Relaxed structures: SnGe4S3Te2

Biaxial strain was applied to SnGe4S3Te2 in the (0001) plane. Positive strain is tensile. Indices refer to the conventional cell of the ordered crystal (R3m). The atoms and the rest of the lattice relaxed, so that the only stress is the imposed one.

SnGe4S3Te2 (R3m), relaxed in r2SCAN (VASP):
{"group": "R3m", "cell": {"a": 3.993, "c": 53.731}, "sites": [["Ge", "3a", 0, 0, 0.0012], ["Ge", "3a", 0, 0, 0.1928], ["Ge", "3a", 0, 0, 0.3942], ["Ge", "3a", 0, 0, 0.7988], ["S", "3a", 0, 0, 0.5049], ["S", "3a", 0, 0, 0.7065], ["S", "3a", 0, 0, 0.8983], ["Sn", "3a", 0, 0, 0.5905], ["Te", "3a", 0, 0, 0.1034], ["Te", "3a", 0, 0, 0.3059]]}

SnGe4S3Te2 (R3m), relaxed in LDA (SIESTA) (doubtful: it relaxed to a cell whose proportions differ from the given one's by over 8%):
{"group": "R3m", "cell": {"a": 3.996, "c": 49.468}, "sites": [["Ge", "3a", 0, 0, 0.1976], ["Ge", "3a", 0, 0, 0.6043], ["Ge", "3a", 0, 0, 0.8052], ["Ge", "3a", 0, 0, 0.9963], ["S", "3a", 0, 0, 0.1048], ["S", "3a", 0, 0, 0.2964], ["S", "3a", 0, 0, 0.4973], ["Sn", "3a", 0, 0, 0.408], ["Te", "3a", 0, 0, 0.6959], ["Te", "3a", 0, 0, 0.8975]]}

SnGe4S3Te2 (R3m), +0.8% biaxial strain in the (0001) plane, relaxed in r2SCAN (VASP):
{"group": "R3m", "cell": {"a": 4.025, "c": 53.038}, "sites": [["Ge", "3a", 0, 0, 0.201], ["Ge", "3a", 0, 0, 0.6058], ["Ge", "3a", 0, 0, 0.8071], ["Ge", "3a", 0, 0, 0.9988], ["S", "3a", 0, 0, 0.1017], ["S", "3a", 0, 0, 0.2937], ["S", "3a", 0, 0, 0.4952], ["Sn", "3a", 0, 0, 0.4093], ["Te", "3a", 0, 0, 0.6943], ["Te", "3a", 0, 0, 0.8966]]}

SnGe4S3Te2 (R3m), +0.8% biaxial strain in the (0001) plane, relaxed in PBEsol (VASP):
{"group": "R3m", "cell": {"a": 4.016, "c": 49.424}, "sites": [["Ge", "3a", 0, 0, 0.0035], ["Ge", "3a", 0, 0, 0.1942], ["Ge", "3a", 0, 0, 0.3953], ["Ge", "3a", 0, 0, 0.8019], ["S", "3a", 0, 0, 0.503], ["S", "3a", 0, 0, 0.7042], ["S", "3a", 0, 0, 0.8957], ["Sn", "3a", 0, 0, 0.5917], ["Te", "3a", 0, 0, 0.1025], ["Te", "3a", 0, 0, 0.3045]]}

SnGe4S3Te2 (R3m), +0.8% biaxial strain in the (0001) plane, relaxed in LDA (SIESTA) (doubtful: it relaxed to a cell whose proportions differ from the given one's by over 8%):
{"group": "R3m", "cell": {"a": 4.028, "c": 49.094}, "sites": [["Ge", "3a", 0, 0, 0.1976], ["Ge", "3a", 0, 0, 0.6044], ["Ge", "3a", 0, 0, 0.8052], ["Ge", "3a", 0, 0, 0.9963], ["S", "3a", 0, 0, 0.1047], ["S", "3a", 0, 0, 0.2964], ["S", "3a", 0, 0, 0.4973], ["Sn", "3a", 0, 0, 0.4081], ["Te", "3a", 0, 0, 0.696], ["Te", "3a", 0, 0, 0.8975]]}

SnGe4S3Te2 (R3m), +1.6% biaxial strain in the (0001) plane, relaxed in r2SCAN (VASP):
{"group": "R3m", "cell": {"a": 4.057, "c": 52.407}, "sites": [["Ge", "3a", 0, 0, 0.2007], ["Ge", "3a", 0, 0, 0.6059], ["Ge", "3a", 0, 0, 0.8071], ["Ge", "3a", 0, 0, 0.9987], ["S", "3a", 0, 0, 0.1017], ["S", "3a", 0, 0, 0.2939], ["S", "3a", 0, 0, 0.4952], ["Sn", "3a", 0, 0, 0.4092], ["Te", "3a", 0, 0, 0.6945], ["Te", "3a", 0, 0, 0.8966]]}

SnGe4S3Te2 (R3m), +1.6% biaxial strain in the (0001) plane, relaxed in PBEsol (VASP):
{"group": "R3m", "cell": {"a": 4.048, "c": 49.003}, "sites": [["Ge", "3a", 0, 0, 0.198], ["Ge", "3a", 0, 0, 0.6047], ["Ge", "3a", 0, 0, 0.8057], ["Ge", "3a", 0, 0, 0.9964], ["S", "3a", 0, 0, 0.1043], ["S", "3a", 0, 0, 0.2959], ["S", "3a", 0, 0, 0.497], ["Sn", "3a", 0, 0, 0.4083], ["Te", "3a", 0, 0, 0.6956], ["Te", "3a", 0, 0, 0.8975]]}

SnGe4S3Te2 (R3m), +1.6% biaxial strain in the (0001) plane, relaxed in LDA (SIESTA):
{"group": "R3m", "cell": {"a": 4.06, "c": 48.66}, "sites": [["Ge", "3a", 0, 0, 0.1974], ["Ge", "3a", 0, 0, 0.6044], ["Ge", "3a", 0, 0, 0.8052], ["Ge", "3a", 0, 0, 0.9962], ["S", "3a", 0, 0, 0.1047], ["S", "3a", 0, 0, 0.2965], ["S", "3a", 0, 0, 0.4973], ["Sn", "3a", 0, 0, 0.408], ["Te", "3a", 0, 0, 0.6961], ["Te", "3a", 0, 0, 0.8976]]}

SnGe4S3Te2 (R3m), +2.4% biaxial strain in the (0001) plane, relaxed in r2SCAN (VASP):
{"group": "R3m", "cell": {"a": 4.089, "c": 51.821}, "sites": [["Ge", "3a", 0, 0, 0.0013], ["Ge", "3a", 0, 0, 0.193], ["Ge", "3a", 0, 0, 0.394], ["Ge", "3a", 0, 0, 0.7995], ["S", "3a", 0, 0, 0.5048], ["S", "3a", 0, 0, 0.7059], ["S", "3a", 0, 0, 0.8984], ["Sn", "3a", 0, 0, 0.5908], ["Te", "3a", 0, 0, 0.1035], ["Te", "3a", 0, 0, 0.3053]]}

SnGe4S3Te2 (R3m), +2.4% biaxial strain in the (0001) plane, relaxed in PBEsol (VASP):
{"group": "R3m", "cell": {"a": 4.08, "c": 48.584}, "sites": [["Ge", "3a", 0, 0, 0.1979], ["Ge", "3a", 0, 0, 0.6047], ["Ge", "3a", 0, 0, 0.8057], ["Ge", "3a", 0, 0, 0.9964], ["S", "3a", 0, 0, 0.1043], ["S", "3a", 0, 0, 0.296], ["S", "3a", 0, 0, 0.497], ["Sn", "3a", 0, 0, 0.4083], ["Te", "3a", 0, 0, 0.6958], ["Te", "3a", 0, 0, 0.8975]]}

SnGe4S3Te2 (R3m), +2.4% biaxial strain in the (0001) plane, relaxed in LDA (SIESTA):
{"group": "R3m", "cell": {"a": 4.092, "c": 48.24}, "sites": [["Ge", "3a", 0, 0, 0.0038], ["Ge", "3a", 0, 0, 0.1949], ["Ge", "3a", 0, 0, 0.3956], ["Ge", "3a", 0, 0, 0.8027], ["S", "3a", 0, 0, 0.5027], ["S", "3a", 0, 0, 0.7034], ["S", "3a", 0, 0, 0.8952], ["Sn", "3a", 0, 0, 0.592], ["Te", "3a", 0, 0, 0.1024], ["Te", "3a", 0, 0, 0.3037]]}

SnGe4S3Te2 (R3m), +2.4% biaxial strain in the (0001) plane, other dimensions held, relaxed in r2SCAN (VASP):
{"group": "R3m", "cell": {"a": 4.089, "c": 53.726}, "sites": [["Ge", "3a", 0, 0, 0.0008], ["Ge", "3a", 0, 0, 0.1925], ["Ge", "3a", 0, 0, 0.3938], ["Ge", "3a", 0, 0, 0.7986], ["S", "3a", 0, 0, 0.5052], ["S", "3a", 0, 0, 0.7067], ["S", "3a", 0, 0, 0.8989], ["Sn", "3a", 0, 0, 0.5903], ["Te", "3a", 0, 0, 0.1038], ["Te", "3a", 0, 0, 0.306]]}

SnGe4S3Te2 (R3m), +2.4% biaxial strain in the (0001) plane, other dimensions held, relaxed in PBEsol (VASP):
{"group": "R3m", "cell": {"a": 4.08, "c": 49.854}, "sites": [["Ge", "3a", 0, 0, 0.1987], ["Ge", "3a", 0, 0, 0.6051], ["Ge", "3a", 0, 0, 0.8061], ["Ge", "3a", 0, 0, 0.997], ["S", "3a", 0, 0, 0.1035], ["S", "3a", 0, 0, 0.2954], ["S", "3a", 0, 0, 0.4966], ["Sn", "3a", 0, 0, 0.4086], ["Te", "3a", 0, 0, 0.6953], ["Te", "3a", 0, 0, 0.8972]]}

SnGe4S3Te2 (R3m), +2.4% biaxial strain in the (0001) plane, other dimensions held, relaxed in LDA (SIESTA) (doubtful: it relaxed to a cell whose proportions differ from the given one's by over 8%):
{"group": "R3m", "cell": {"a": 4.092, "c": 49.492}, "sites": [["Ge", "3a", 0, 0, 0.0032], ["Ge", "3a", 0, 0, 0.1944], ["Ge", "3a", 0, 0, 0.3952], ["Ge", "3a", 0, 0, 0.8019], ["S", "3a", 0, 0, 0.5032], ["S", "3a", 0, 0, 0.704], ["S", "3a", 0, 0, 0.896], ["Sn", "3a", 0, 0, 0.5916], ["Te", "3a", 0, 0, 0.1028], ["Te", "3a", 0, 0, 0.3043]]}
